Relaxed structures: Zn2SO4

In Zn2SO4, every Zn atom was replaced by Mg, Mn or Cd. Each began in the structure of Zn2SO4, and the atoms and the lattice relaxed within its symmetry.

Zn2SO4 (P2/c), relaxed in PBE (Quantum ESPRESSO):
{"group": "P2/c", "cell": {"a": 5.548, "b": 4.511, "c": 8.313, "beta": 95.94}, "sites": [["O", "4g", 0.2771, 0.3999, 0.7212], ["O", "4g", 0.4812, 0.2174, 0.3944], ["S", "2f", 0.5, 0.4181, 0.25], ["Zn", "4g", 0.1962, 0.0905, 0.5302]]}

Mn2SO4 (P2/c), held on the lattice of Zn2SO4, spin-polarized, relaxed in PBE (Quantum ESPRESSO):
{"group": "P2/c", "cell": {"a": 5.548, "b": 4.513, "c": 8.314, "beta": 96.0}, "sites": [["Mn", "4g", 0.2102, 0.117, 0.5418], ["O", "4g", 0.2763, 0.4076, 0.739], ["O", "4g", 0.4987, 0.2138, 0.1036], ["S", "2f", 0.5, 0.411, 0.25]]}
